Relaxed structures from a DFT study of interstitial Cu in SrTiO3 (Pm-3m)

They can include metastable forms and reference structures, such as a clean host or a free molecule. Learned potentials proposed many of the starting structures, and made any amorphous part.

A periodic cell (CuO36Sr12Ti12, charge +1), relaxed in r2SCAN:
61
Lattice="3.9067 7.8133 3.9067 3.9067 3.9067 -7.8133 -3.9067 7.8133 -3.9067" pbc="T T T"
Ti 1.944 9.793 -9.769
O 1.967 7.812 -9.682
O -0.023 9.73 -9.678
Sr 0.022 11.73 -7.855
Sr 3.791 8.231 -7.842
O 2.042 9.903 -7.835
Sr 3.943 11.737 -7.759
O 1.844 13.63 -7.791
Sr 3.937 15.582 -7.761
Sr 3.792 19.094 -7.824
O 0.02 9.778 -6.112
O 3.92 13.67 -5.985
Ti 1.94 5.847 -5.891
O 3.903 5.856 -5.932
O 1.928 7.814 -5.913
Ti -1.86 9.765 -5.879
O -1.936 7.791 -5.8
O 3.885 9.745 -5.777
Ti 1.916 9.779 -5.811
O 1.968 11.715 -5.783
O 5.855 11.687 -5.817
Ti 1.963 13.659 -5.827
Ti 5.861 13.659 -5.826
O 1.942 15.592 -5.835
O 0 5.817 -5.69
O 0.01 13.651 -5.732
Sr 0.011 3.904 -3.863
O 2.086 5.865 -3.905
Sr 0.034 7.752 -3.89
Sr 3.924 7.796 -3.925
O 1.782 9.724 -3.899
O 5.895 9.658 -3.904
O -1.453 9.777 -3.904
Sr 3.909 11.685 -3.891
Sr 0.04 11.778 -3.884
O 5.634 13.624 -3.877
O 2.092 13.679 -3.88
Sr 3.919 15.614 -3.917
O 0 5.869 -2.057
O 3.896 9.744 -2.067
Ti 1.996 5.864 -1.985
O -1.984 7.82 -2.048
O -1.95 11.681 -1.981
O 1.952 11.683 -1.971
O -0.007 13.648 -2.029
O 1.937 3.888 -1.948
O 1.974 7.799 -1.932
Ti 5.821 9.726 -1.911
Ti -1.828 9.75 -1.875
Ti 1.986 9.754 -1.92
O 5.864 11.678 -1.948
Ti 1.993 13.655 -1.944
O 0.012 1.917 -1.733
O 0.047 9.735 -1.663
O 1.861 5.874 0.01
Sr 3.909 7.777 0.045
O 5.7 9.722 0.013
O 1.841 13.577 0.008
Cu 0.574 1.937 0.09
O 2.156 9.762 0.058
Ti 1.94 5.81 1.94

A periodic cell (CuO36Sr12Ti12, charge +3), relaxed in r2SCAN:
61
Lattice="3.9067 7.8133 3.9067 3.9067 3.9067 -7.8133 -3.9067 7.8133 -3.9067" pbc="T T T"
O 0 9.734 -9.691
Ti 1.979 9.686 -9.696
Ti 1.959 13.743 -9.701
Sr 0.02 7.797 -7.789
Sr 3.896 7.785 -7.799
O 2.052 9.825 -7.849
Sr -0.004 11.721 -7.848
O 1.886 13.63 -7.84
Sr 3.906 15.651 -7.809
O 3.939 5.841 -5.983
O 3.913 13.752 -5.96
Ti 1.955 5.85 -5.865
O 2.002 7.824 -5.886
Ti -1.971 9.834 -5.94
O 0.046 9.796 -5.942
Ti 1.965 9.802 -5.868
O 5.787 11.717 -5.875
Ti 1.959 13.663 -5.866
O 1.903 15.609 -5.877
O 1.953 3.894 -5.839
O 3.934 9.712 -5.842
O 2.052 11.733 -5.849
O 0.037 13.586 -5.762
O 0.019 5.872 -5.74
O -1.91 7.811 -5.726
Sr 0.032 3.921 -3.936
O 2.102 5.842 -3.898
O -2.052 5.995 -3.907
Cu -1.929 7.808 -3.907
Sr 0.548 7.802 -3.893
Sr 3.969 7.834 -3.906
O -1.805 9.622 -3.913
O 5.882 9.706 -3.916
O 1.972 9.816 -3.903
Sr 0.02 11.679 -3.922
Sr 3.87 11.683 -3.918
Sr 7.299 11.719 -3.932
O 2.065 13.703 -3.886
O 5.754 13.683 -3.915
O 0.038 5.883 -2.058
O -1.945 7.806 -2.089
O -1.904 3.927 -2.019
Ti 5.861 9.714 -1.959
O 3.922 9.807 -1.979
O -1.905 11.688 -2.039
Ti 1.951 13.597 -2.031
O 0.005 13.703 -2.028
O 0.008 1.916 -1.855
O 1.953 3.874 -1.896
Ti 1.991 5.844 -1.929
O 2.07 7.804 -1.945
O 0.044 9.727 -1.883
Ti 1.988 9.765 -1.908
O 1.956 11.744 -1.871
O 1.903 5.868 -0.014
Sr 0.034 7.818 -0.007
Sr 3.896 7.797 -0.009
O 2.05 9.746 0.011
O 5.802 9.699 0.027
Ti 1.927 5.854 1.897
Ti 1.924 9.77 1.918

A periodic cell (CuO36Sr12Ti12, charge +2, atomic moments summing to 0.9 μB), relaxed in r2SCAN:
61
Lattice="3.9067 7.8133 3.9067 3.9067 3.9067 -7.8133 -3.9067 7.8133 -3.9067" pbc="T T T"
O 0.001 9.721 -9.686
Ti 1.975 9.71 -9.72
Ti 1.964 13.714 -9.725
Sr 0.007 11.719 -7.852
Sr 0.011 7.801 -7.785
Sr 3.899 7.78 -7.808
O 2.06 9.785 -7.84
O 1.88 13.666 -7.831
O 3.937 5.852 -5.988
O 3.913 13.76 -5.968
Ti 1.955 5.851 -5.865
O 1.992 7.815 -5.881
Ti -1.97 9.81 -5.916
O 0.047 9.804 -5.947
Ti 1.965 9.796 -5.885
O 2.061 11.725 -5.875
O 5.78 11.718 -5.877
Ti 1.959 13.663 -5.866
O 1.896 15.612 -5.851
O 1.966 3.897 -5.841
O -1.898 7.81 -5.822
O 3.931 9.705 -5.833
O 0.038 13.58 -5.758
O 0.021 5.861 -5.736
Sr 0.026 3.929 -3.926
O 2.112 5.857 -3.904
Cu -1.931 7.806 -3.907
Sr 0.531 7.804 -3.888
Sr 3.979 7.831 -3.907
O -1.807 9.712 -3.913
O 5.884 9.717 -3.908
O 1.97 9.805 -3.91
Sr 0.015 11.673 -3.918
Sr 3.856 11.688 -3.916
Sr 7.316 11.72 -3.936
O 2.071 13.669 -3.896
O 5.744 13.668 -3.912
O 0.044 5.898 -2.063
O -1.885 3.918 -1.979
O -1.953 7.805 -1.993
O 3.926 9.817 -1.986
O -1.895 11.697 -1.996
Ti 1.947 13.623 -2.009
O -0.001 13.713 -2.03
O 1.936 3.884 -1.933
Ti 1.993 5.833 -1.933
O 2.075 7.806 -1.944
O 0.051 9.721 -1.882
Ti 5.859 9.722 -1.941
Ti 1.994 9.773 -1.913
O 1.946 11.735 -1.917
O 0.004 1.902 -1.847
O 1.9 5.851 -0.013
Sr 0.02 7.812 -0.024
Sr 3.907 7.803 0.007
O 5.796 9.737 0.021
O 2.054 9.765 0.009
Sr 0.003 11.752 -0.003
O 1.855 13.712 0.001
Ti 1.922 5.844 1.902
Ti 1.92 9.781 1.92

A periodic cell (CuO36Sr12Ti12, charge +1), relaxed in r2SCAN:
61
Lattice="3.9067 7.8133 3.9067 3.9067 3.9067 -7.8133 -3.9067 7.8133 -3.9067" pbc="T T T"
O 1.955 7.82 -9.751
Ti 1.954 9.75 -9.754
O 1.953 15.62 -9.759
O 1.977 11.719 -9.663
Ti 1.957 13.678 -9.75
Sr 0.003 7.81 -7.801
O 1.944 9.732 -7.825
Sr -0.002 11.723 -7.833
O 1.932 13.721 -7.82
Sr 3.891 15.655 -7.819
O 3.912 5.81 -5.924
Ti 1.951 5.862 -5.862
O 2.011 7.81 -5.868
Ti -1.955 9.782 -5.88
Ti 1.972 9.792 -5.899
O 3.909 9.755 -5.92
O 1.982 11.717 -5.905
O 5.799 11.722 -5.892
Ti 1.953 13.674 -5.863
O 3.893 13.709 -5.892
O 3.894 17.607 -5.886
O -0.003 5.915 -5.801
O 0.015 9.744 -5.843
O 0.018 13.64 -5.836
O 1.93 15.632 -5.822
O 1.965 1.998 -3.906
Sr 0.01 3.94 -3.9
O 2.03 5.862 -3.91
Cu -1.958 7.813 -3.939
Sr 0.499 7.83 -3.881
Sr 3.974 7.819 -3.9
O 5.786 9.747 -3.908
O -1.932 9.843 -3.917
O 2.029 9.788 -3.913
Sr 0.014 11.689 -3.906
Sr 3.841 11.714 -3.918
Sr 7.309 11.705 -3.925
O 1.977 13.621 -3.91
O 5.786 13.679 -3.911
O 1.934 15.633 -2.091
O 1.956 3.905 -1.978
O 0.02 5.878 -1.98
O 0.021 9.748 -1.973
O 1.96 11.729 -1.968
O 5.801 11.729 -1.952
Ti 1.948 13.663 -1.98
Ti 1.981 5.829 -1.928
O 2.019 7.816 -1.925
Ti 5.839 9.744 -1.917
Ti 1.979 9.794 -1.924
O 3.908 9.78 -1.901
O -0.015 13.697 -1.938
Sr -0.009 3.872 -0.01
O 1.968 5.83 -0.007
Sr 0.013 7.818 -0.025
Sr 3.893 7.807 0.018
O 1.946 9.8 0.002
O 1.936 13.603 0
Ti 1.926 5.829 1.922
Ti 1.925 9.795 1.925
O 3.892 9.752 1.976

A periodic cell (CuO78Sr26Ti26, charge +1), relaxed in r2SCAN:
131
Lattice="11.72 3.9067 0 0 11.72 -3.9067 3.9067 0 11.72" pbc="T T T"
O 7.794 13.691 -2.068
O 3.909 9.779 -2.031
Ti 9.718 9.795 -1.982
O 1.937 11.719 -1.98
O 9.711 11.72 -1.955
O 1.989 7.817 -1.936
O 7.796 9.749 -1.894
Ti 1.972 9.759 -1.934
Ti 5.851 9.768 -1.946
O 5.871 11.72 -1.936
O 11.709 13.632 -1.873
Ti 9.719 13.654 -1.915
O 5.694 1.938 0.003
Cu 0.468 1.955 0.029
O 2.391 1.961 0.005
Sr 7.804 3.897 0
Sr 3.926 3.96 0.004
O 1.889 5.909 0.007
O 5.981 5.881 0.005
O 9.52 5.858 0.006
Sr 3.908 7.818 0.007
Sr 7.801 7.838 0.005
Sr 11.628 8.298 -0.006
O 2.046 9.776 0.001
O 5.783 9.753 0.006
O 9.775 9.857 0.007
Sr 3.92 11.7 0.038
Sr 7.802 11.71 0.02
Sr 11.707 11.787 0.004
O 9.639 13.653 -0.002
O 11.724 13.682 1.821
O 1.96 3.906 1.939
O 5.846 3.908 1.939
O 9.777 3.892 1.931
O 3.912 5.881 1.86
Ti 9.742 5.869 1.933
O 11.72 5.869 1.864
O 9.764 7.83 1.917
O 7.799 9.782 1.907
Ti 2.048 1.961 2.012
Ti 5.863 1.954 1.96
Ti 1.974 5.884 1.966
Ti 5.869 5.866 1.954
O 1.957 7.825 1.978
O 5.87 7.816 1.979
Ti 1.936 9.777 1.961
O 3.902 9.767 2.049
Ti 5.837 9.767 1.964
Ti 9.723 9.804 1.986
O 11.715 9.797 2.019
O 5.855 11.722 1.95
O 9.757 11.739 1.998
Ti 9.759 13.694 1.99
O 7.813 5.853 2.109
O 3.936 1.94 2.213
O 1.83 1.947 3.921
O 6.027 1.971 3.928
Sr 3.928 3.926 3.932
Sr 7.816 3.918 3.916
Sr 11.719 3.918 3.886
O 2.041 5.837 3.903
O 5.747 5.839 3.913
O 9.895 5.875 3.895
Sr 3.91 7.814 3.913
Sr 7.819 7.813 3.91
Sr 11.723 7.819 3.879
O 5.925 9.782 3.915
O 9.685 9.754 3.909
Sr 3.905 11.716 3.941
Sr 7.809 11.709 3.903
Sr 11.708 11.709 3.903
O 9.938 13.71 3.901
O 13.55 13.681 3.909
O 3.911 1.963 5.737
O 9.765 3.913 5.833
Ti 5.871 5.861 5.844
O 7.815 5.861 5.753
Ti 9.785 5.87 5.845
O 5.864 7.803 5.835
O 3.892 9.735 5.787
Ti 5.88 9.753 5.849
O 11.715 9.759 5.776
Ti 13.68 9.752 5.849
O 9.752 11.722 5.842
O 13.654 11.7 5.82
Ti 13.628 13.636 5.84
O 1.964 0.006 5.878
Ti 5.862 1.956 5.851
O 5.864 3.907 5.89
Ti 13.688 5.86 5.884
O 9.768 7.812 5.866
O 13.669 7.811 5.87
O 7.81 9.751 5.929
Ti 9.783 9.766 5.868
O 5.861 11.717 5.899
Ti 9.762 13.681 5.862
O 7.819 1.961 6.014
O 3.901 5.857 5.959
O 11.727 5.858 5.988
O 11.702 13.659 5.977
O 5.719 1.938 7.823
Sr 3.917 3.91 7.841
Sr 7.823 3.941 7.791
Sr 11.722 3.922 7.812
O 9.653 5.848 7.81
O 5.948 5.879 7.821
O 13.817 5.868 7.838
Sr 3.903 7.749 7.811
Sr 7.82 7.815 7.804
Sr 11.715 7.815 7.805
O 5.794 9.703 7.816
O 9.836 9.778 7.81
O 13.585 9.777 7.813
Sr 7.825 11.672 7.813
Sr 11.712 11.727 7.804
O 13.709 13.581 7.809
Sr 15.539 15.145 7.811
O 7.839 1.969 9.521
O 11.721 5.876 9.617
Ti 5.941 1.96 9.723
O 3.898 5.91 9.704
O 5.843 3.91 9.785
O 9.779 3.911 9.794
O 13.666 3.891 9.794
Ti 5.884 5.883 9.757
Ti 9.773 5.869 9.753
Ti 13.648 5.858 9.794
O 9.752 7.814 9.757
O 13.69 7.832 9.803
O 3.907 1.941 9.904
O 7.819 5.85 9.865

A periodic cell (CuO78Sr26Ti26, charge +3), relaxed in r2SCAN:
131
Lattice="11.72 3.9067 0 0 11.72 -3.9067 3.9067 0 11.72" pbc="T T T"
O 1.937 11.724 -2.082
O 1.968 7.836 -2.029
O 3.914 9.797 -2.002
Ti 9.766 9.757 -1.953
O 5.829 7.812 -1.941
Ti 1.957 9.693 -1.869
Ti 5.889 9.736 -1.936
O 7.826 9.72 -1.899
O 5.927 11.718 -1.925
O 9.746 11.71 -1.95
Ti 9.741 13.646 -1.915
O 7.813 13.685 -1.935
O 11.712 13.669 -1.919
O 2.012 1.824 0
O 5.896 1.983 0.004
Sr 3.942 3.914 0.007
Sr 7.727 3.906 0.009
Sr 11.166 3.909 -0.004
O 1.928 5.907 -0.016
O 5.888 5.865 0.011
O 9.672 5.874 0
Sr 3.933 7.794 0.024
Sr 7.815 7.803 0.012
Sr 11.671 7.819 0.006
O 1.996 9.828 -0.022
O 5.83 9.753 0.011
O 9.8 9.76 0.004
Sr 3.938 11.723 -0.002
Sr 7.817 11.708 -0.001
Sr 11.678 11.704 0.021
O 9.729 13.658 0.013
O 1.964 3.892 1.866
Ti 1.944 5.909 1.94
O 3.903 5.862 1.925
O 11.715 5.863 1.905
O 1.948 7.825 1.925
Ti 5.855 9.769 1.925
O 7.806 9.768 1.937
Ti 9.758 9.771 1.947
O 5.855 11.717 1.943
O 11.724 13.68 1.903
O 3.921 1.937 1.982
Ti 1.944 2.044 2.031
Ti 5.878 1.981 1.981
O 5.862 3.917 1.981
O 9.723 3.91 1.978
Ti 5.852 5.875 1.971
O 7.798 5.884 2.012
Ti 9.735 5.889 1.989
O 5.848 7.826 1.991
O 9.756 7.817 1.96
Ti 1.945 9.79 1.985
O 3.905 9.765 1.987
O 11.724 9.754 1.975
O 9.77 11.718 1.967
Ti 9.764 13.675 1.956
O 1.923 1.899 3.881
O 5.89 1.965 3.923
Sr 3.926 3.932 3.921
Sr 7.825 3.914 3.909
Sr 11.674 3.908 3.91
O 1.991 5.843 3.88
O 5.822 5.877 3.934
O 9.793 5.872 3.912
Sr 3.881 7.788 3.894
Sr 7.828 7.797 3.902
Sr 11.697 7.832 3.916
O 5.892 9.825 3.935
O 9.741 9.756 3.904
Sr 3.866 11.716 3.908
Sr 7.851 11.719 3.907
Sr 11.701 11.712 3.908
O 9.805 13.691 3.897
O 13.644 13.662 3.893
Ti 5.862 1.926 5.83
O 3.907 1.953 5.829
O 9.762 3.91 5.85
O 7.808 5.873 5.84
O 13.687 7.801 5.825
Ti 5.851 9.677 5.785
Ti 9.785 9.736 5.826
O 11.737 9.745 5.803
O 3.898 9.785 5.835
Ti 13.674 9.752 5.843
O 9.816 11.72 5.838
O 13.674 11.712 5.835
Ti 13.638 13.646 5.835
Ti 9.773 13.7 5.824
O 11.723 13.667 5.845
O 1.957 0.003 5.872
O 7.807 1.948 5.912
O 5.863 3.895 5.891
Ti 5.862 5.809 5.875
O 3.91 5.861 5.889
Ti 9.769 5.856 5.87
O 11.726 5.86 5.879
Ti 13.674 5.857 5.888
O 9.779 7.81 5.857
O 7.824 9.767 5.911
O 5.853 7.83 5.952
O 5.882 11.721 5.997
O 5.817 1.891 7.839
Sr 3.873 3.93 7.789
Sr 7.845 3.923 7.795
Sr 11.711 3.919 7.816
O 5.883 5.814 7.832
O 9.731 5.867 7.812
O 13.704 5.875 7.806
Sr 3.863 7.806 7.807
Sr 7.854 7.812 7.809
Sr 11.712 7.826 7.802
O 9.864 9.755 7.816
O 13.646 9.764 7.805
O 5.808 9.907 7.817
Cu 5.86 11.726 7.817
Sr 8.366 11.714 7.817
Sr 11.799 11.719 7.805
O 13.638 13.645 7.813
Ti 5.836 2.03 9.685
O 7.826 1.961 9.735
O 13.611 3.911 9.74
O 3.913 5.878 9.743
O 11.707 5.908 9.715
Ti 13.631 5.891 9.749
O 3.902 1.925 9.821
O 5.847 3.887 9.841
O 9.788 3.919 9.766
O 7.806 5.845 9.794
Ti 5.856 5.863 9.769
Ti 9.755 5.867 9.769
O 13.707 7.814 9.756

A periodic cell (CuO78Sr26Ti26, charge +2, atomic moments summing to 0.9 μB), relaxed in r2SCAN:
131
Lattice="11.72 3.9067 0 0 11.72 -3.9067 3.9067 0 11.72" pbc="T T T"
O 1.979 7.826 -1.978
O 3.92 9.803 -2.007
Ti 9.77 9.758 -1.954
O 1.934 11.721 -1.994
O 5.824 7.812 -1.944
Ti 1.956 9.718 -1.895
Ti 5.887 9.735 -1.932
O 7.827 9.713 -1.895
O 5.933 11.717 -1.933
O 9.74 11.711 -1.948
Ti 9.742 13.647 -1.918
O 7.814 13.689 -1.938
O 11.709 13.662 -1.92
O 2.009 1.912 -0.002
O 5.895 1.978 0
Sr 3.917 3.897 0.004
Sr 7.731 3.904 0.005
Sr 11.182 3.914 -0.005
O 1.924 5.874 -0.009
O 5.895 5.857 0.004
O 9.67 5.871 -0.001
Sr 3.918 7.798 0.016
Sr 7.814 7.802 0.011
Sr 11.695 7.804 0.003
O 2 9.789 -0.015
O 5.827 9.76 0.008
O 9.808 9.76 0.003
Sr 3.92 11.72 -0.013
Sr 7.813 11.709 0.003
Sr 11.699 11.707 0.013
O 9.73 13.658 0.011
O 1.968 3.895 1.916
Ti 1.945 5.891 1.944
O 3.904 5.863 1.917
O 11.71 5.865 1.903
O 1.946 7.817 1.934
Ti 5.855 9.769 1.936
O 7.809 9.77 1.927
Ti 9.76 9.772 1.944
O 11.724 13.682 1.903
O 3.925 1.93 1.981
Ti 1.945 2.017 2.007
Ti 5.877 1.979 1.983
O 5.859 3.913 1.97
O 9.727 3.909 1.977
Ti 5.849 5.873 1.965
O 7.799 5.878 2.012
Ti 9.735 5.89 1.987
O 5.853 7.82 1.969
O 9.753 7.816 1.957
Ti 1.949 9.782 1.969
O 3.906 9.762 1.99
O 11.723 9.751 1.983
O 1.961 11.72 1.953
O 5.853 11.718 1.954
O 9.775 11.717 1.964
O 7.809 13.665 2.002
Ti 9.766 13.675 1.954
O 1.921 1.933 3.89
O 5.892 1.962 3.921
Sr 3.917 3.923 3.915
Sr 7.821 3.916 3.91
Sr 11.696 3.908 3.896
O 1.998 5.85 3.89
O 5.817 5.868 3.921
O 9.796 5.871 3.91
Sr 3.892 7.795 3.896
Sr 7.816 7.803 3.904
Sr 11.71 7.823 3.91
O 5.896 9.786 3.921
O 9.74 9.755 3.902
Sr 3.887 11.718 3.916
Sr 7.83 11.718 3.918
Sr 11.708 11.71 3.904
O 9.808 13.689 3.895
O 13.644 13.664 3.893
Ti 5.861 1.935 5.842
O 3.908 1.955 5.822
O 9.759 3.909 5.849
O 7.811 5.874 5.829
O 13.684 7.806 5.842
Ti 5.853 9.703 5.802
Ti 9.787 9.735 5.825
O 11.739 9.749 5.8
O 3.896 9.791 5.831
Ti 13.679 9.752 5.847
O 9.812 11.719 5.835
O 13.681 11.714 5.842
Ti 13.642 13.646 5.829
Ti 9.775 13.698 5.823
O 11.725 13.66 5.846
O 5.867 3.902 5.879
Ti 5.862 5.827 5.867
O 3.911 5.858 5.894
Ti 9.768 5.855 5.869
O 11.725 5.856 5.886
Ti 13.677 5.856 5.872
O 5.851 7.824 5.893
O 9.785 7.81 5.856
O 7.83 9.762 5.908
O 5.889 11.72 5.896
O 5.816 1.932 7.827
Sr 3.89 3.925 7.794
Sr 7.826 3.919 7.798
Sr 11.717 3.917 7.808
O 5.891 5.848 7.822
O 9.726 5.865 7.81
O 13.71 5.867 7.805
Sr 3.889 7.822 7.808
Sr 7.83 7.825 7.807
Sr 11.715 7.825 7.799
O 5.813 9.805 7.814
O 9.867 9.756 7.814
O 13.641 9.768 7.808
Cu 5.862 11.718 7.81
Sr 8.352 11.711 7.816
Sr 11.797 11.719 7.805
O 13.642 13.648 7.813
Ti 5.839 2.007 9.707
O 7.832 1.967 9.732
O 13.607 3.911 9.744
O 3.913 5.886 9.735
O 11.709 5.913 9.708
Ti 13.635 5.89 9.741
O 3.899 1.919 9.821
O 5.84 3.896 9.791
O 9.799 3.916 9.761
O 7.809 5.835 9.798
Ti 5.857 5.864 9.767
Ti 9.753 5.865 9.767
O 13.715 7.813 9.756

A periodic cell (CuO36Sr12Ti12, charge +3), relaxed in HSE06:
61
Lattice="3.9067 7.8133 3.9067 3.9067 3.9067 -7.8133 -3.9067 7.8133 -3.9067" pbc="T T T"
O -0.003 9.73 -9.704
Ti 1.975 9.682 -9.685
Ti 1.954 13.746 -9.697
O 2.035 9.827 -7.851
Sr -0.01 11.724 -7.851
Sr 0.023 7.794 -7.783
Sr 3.887 7.778 -7.795
O 1.907 13.624 -7.843
Sr 3.9 15.655 -7.81
O 3.939 5.845 -5.955
Ti 1.949 5.848 -5.868
O 2.002 7.823 -5.885
O 3.942 9.72 -5.866
Ti -1.981 9.838 -5.95
O 0.058 9.796 -5.927
Ti 1.959 9.806 -5.858
O 5.797 11.717 -5.883
Ti 1.954 13.66 -5.865
O 3.916 13.745 -5.941
O 1.909 15.606 -5.881
O 1.956 3.893 -5.84
O 0.026 5.869 -5.768
O 2.049 11.733 -5.844
O 0.041 13.594 -5.785
O -1.909 7.812 -5.713
Sr 0.035 3.931 -3.937
O 2.083 5.842 -3.897
O -2.026 6.006 -3.905
Cu -1.93 7.807 -3.909
Sr 0.574 7.805 -3.889
Sr 3.968 7.837 -3.907
O -1.826 9.609 -3.914
O 5.867 9.716 -3.916
O 1.99 9.807 -3.903
Sr 0.022 11.674 -3.923
Sr 3.865 11.682 -3.914
Sr 7.279 11.717 -3.933
O 2.044 13.711 -3.882
O 5.777 13.683 -3.919
O 1.916 17.51 -3.875
O -1.94 7.804 -2.105
O -1.91 3.933 -2.012
O 0.045 5.874 -2.029
Ti 5.859 9.706 -1.969
O 3.923 9.803 -1.955
O -1.911 11.681 -2.032
Ti 1.944 13.591 -2.035
O 0.007 13.694 -2.012
O 0.008 1.927 -1.881
O 1.959 3.869 -1.9
Ti 1.987 5.846 -1.928
O 2.06 7.806 -1.938
O 0.051 9.738 -1.9
Ti 1.988 9.763 -1.899
O 1.962 11.751 -1.881
O 1.93 5.859 -0.014
Sr 0.034 7.815 -0.011
Sr 3.89 7.801 -0.007
O 2.026 9.758 0.01
Ti 1.922 5.854 1.886
Ti 1.918 9.767 1.913

A periodic cell (CuO36Sr12Ti12, charge +2, net moment 1 μB), relaxed in HSE06:
61
Lattice="3.9067 7.8133 3.9067 3.9067 3.9067 -7.8133 -3.9067 7.8133 -3.9067" pbc="T T T"
O -0.003 9.716 -9.688
Ti 1.972 9.706 -9.713
Ti 1.959 13.718 -9.722
Sr 0.008 11.722 -7.859
Sr 0.008 7.798 -7.777
Sr 3.901 7.769 -7.806
O 2.056 9.782 -7.842
O 1.89 13.669 -7.833
O 3.933 5.857 -5.973
O 3.916 13.754 -5.959
Ti 1.953 5.851 -5.867
O 1.991 7.816 -5.877
Ti -1.972 9.813 -5.921
O 0.055 9.807 -5.944
Ti 1.967 9.8 -5.884
O 2.057 11.726 -5.875
O 5.784 11.716 -5.879
Ti 1.957 13.663 -5.866
O 1.899 15.612 -5.851
O 1.964 3.897 -5.847
O 0.028 5.856 -5.751
O -1.9 7.81 -5.816
O 3.939 9.709 -5.845
O 0.039 13.585 -5.767
Sr 0.022 3.941 -3.925
O 2.102 5.86 -3.902
Cu -1.935 7.806 -3.908
Sr 0.565 7.805 -3.884
Sr 3.985 7.834 -3.906
O -1.817 9.706 -3.914
O 5.879 9.726 -3.909
O 1.978 9.798 -3.909
Sr 0.014 11.664 -3.917
Sr 3.85 11.685 -3.917
Sr 7.284 11.72 -3.94
O 2.06 13.668 -3.892
O 5.755 13.665 -3.916
O -1.893 3.92 -1.972
O 0.047 5.892 -2.046
O -1.953 7.804 -2
O 3.923 9.814 -1.974
O -1.9 11.691 -1.991
Ti 1.948 13.619 -2.011
O 0.004 13.706 -2.028
O 0.006 1.909 -1.864
O 1.942 3.881 -1.937
Ti 1.993 5.832 -1.928
O 2.072 7.808 -1.943
O 0.05 9.727 -1.883
Ti 5.856 9.717 -1.943
Ti 1.991 9.776 -1.908
O 1.95 11.74 -1.921
O 1.909 5.847 -0.013
Sr 0.021 7.813 -0.03
Sr 3.904 7.802 0.013
O 5.802 9.739 0.024
O 2.045 9.769 0.008
Sr 0.004 11.761 -0.003
O 1.865 13.719 0.004
Ti 1.925 5.84 1.895
Ti 1.918 9.782 1.913

A periodic cell (CuO36Sr12Ti12, charge +1), relaxed in HSE06:
61
Lattice="3.9067 7.8133 3.9067 3.9067 3.9067 -7.8133 -3.9067 7.8133 -3.9067" pbc="T T T"
Ti 1.948 9.794 -9.763
O 1.975 7.803 -9.694
O -0.015 9.729 -9.701
Sr 0.024 11.723 -7.851
Sr 0.016 7.805 -7.821
Sr 3.822 8.265 -7.839
O 2.015 9.869 -7.832
Sr 3.943 11.745 -7.763
O 1.883 13.643 -7.799
Sr 3.942 15.573 -7.766
Sr 3.812 19.052 -7.825
O 0.02 9.773 -6.055
O 3.919 13.665 -5.953
Ti 1.947 5.848 -5.895
O 3.894 5.848 -5.887
O 1.936 7.814 -5.896
Ti -1.86 9.772 -5.868
O -1.935 7.786 -5.823
Ti 1.925 9.783 -5.802
O 3.892 9.751 -5.793
O 1.961 11.716 -5.806
O 5.866 11.688 -5.806
O 0.012 13.655 -5.767
Ti 1.967 13.663 -5.821
Ti 5.86 13.661 -5.832
O 1.949 15.591 -5.823
O 0.001 5.823 -5.723
Sr 0.013 3.907 -3.86
O 2.05 5.859 -3.894
Sr 0.024 7.763 -3.89
Sr 3.925 7.794 -3.929
O 1.825 9.737 -3.901
O 5.878 9.66 -3.898
O -1.535 9.765 -3.909
Sr 3.92 11.689 -3.895
Sr 0.021 11.759 -3.882
O 5.659 13.64 -3.875
O 2.057 13.658 -3.882
O 0.001 5.871 -2.029
Ti 2.002 5.874 -1.996
O -1.978 7.816 -2.019
O 3.899 9.735 -2.028
O -1.957 11.682 -1.978
O 1.965 11.678 -1.956
O 5.861 11.678 -1.955
O -0.003 13.635 -2.009
O 1.946 3.891 -1.948
O 1.97 7.804 -1.94
Ti 5.825 9.724 -1.906
Ti -1.83 9.755 -1.879
Ti 1.996 9.76 -1.916
Ti 2.005 13.658 -1.949
O 0.008 1.922 -1.803
O 0.035 9.738 -1.726
O 1.894 5.877 0.016
O 5.751 9.733 0.013
O 2.099 9.752 0.049
O 1.876 13.595 0.011
Cu 0.449 1.933 0.078
Sr 3.913 7.784 0.057
Ti 1.947 5.814 1.939

A periodic cell (CuO36Sr12Ti12, charge +3), relaxed in DD-RSH-CAM:
61
Lattice="3.9067 7.8133 3.9067 3.9067 3.9067 -7.8133 -3.9067 7.8133 -3.9067" pbc="T T T"
O -0.002 9.731 -9.712
Ti 1.975 9.684 -9.687
Ti 1.957 13.744 -9.696
O 2.026 9.823 -7.852
Sr 0.024 7.791 -7.785
Sr 3.886 7.778 -7.794
Sr -0.011 11.728 -7.849
O 1.916 13.626 -7.843
Sr 3.898 15.655 -7.809
Ti 1.952 5.849 -5.868
O 3.938 5.846 -5.942
O 1.999 7.822 -5.883
O 3.942 9.727 -5.872
Ti -1.975 9.837 -5.947
O 0.057 9.793 -5.919
Ti 1.964 9.809 -5.863
O 5.805 11.715 -5.883
Ti 1.956 13.661 -5.865
O 3.919 13.736 -5.932
O 1.915 15.606 -5.882
O 1.955 3.893 -5.843
O 0.027 5.869 -5.782
O 2.039 11.733 -5.843
O 0.039 13.602 -5.794
O -1.914 7.811 -5.698
Sr 0.037 3.933 -3.938
O 2.068 5.843 -3.897
O -2.013 6.02 -3.906
Cu -1.931 7.807 -3.909
Sr 0.584 7.807 -3.888
Sr 3.972 7.839 -3.905
O -1.843 9.594 -3.912
O 5.863 9.722 -3.914
O 1.993 9.802 -3.904
Sr 0.022 11.674 -3.925
Sr 3.861 11.681 -3.917
Sr 7.268 11.715 -3.935
O 2.034 13.71 -3.882
O 5.79 13.681 -3.92
O 1.924 17.513 -3.875
O -1.939 7.805 -2.12
O -1.917 3.933 -2.008
O 0.042 5.869 -2.016
Ti 5.858 9.705 -1.964
O -1.918 11.68 -2.027
Ti 1.946 13.593 -2.034
O 0.01 13.687 -2.006
O 0.012 1.933 -1.894
O 1.963 3.868 -1.904
Ti 1.989 5.842 -1.924
O 2.051 7.807 -1.937
O 0.048 9.745 -1.907
Ti 1.988 9.767 -1.898
O 3.923 9.797 -1.949
O 1.966 11.751 -1.885
O 1.937 5.858 -0.012
Sr 0.036 7.815 -0.008
Sr 3.888 7.801 -0.01
O 2.016 9.759 0.008
Ti 1.926 5.849 1.886
Ti 1.922 9.771 1.91
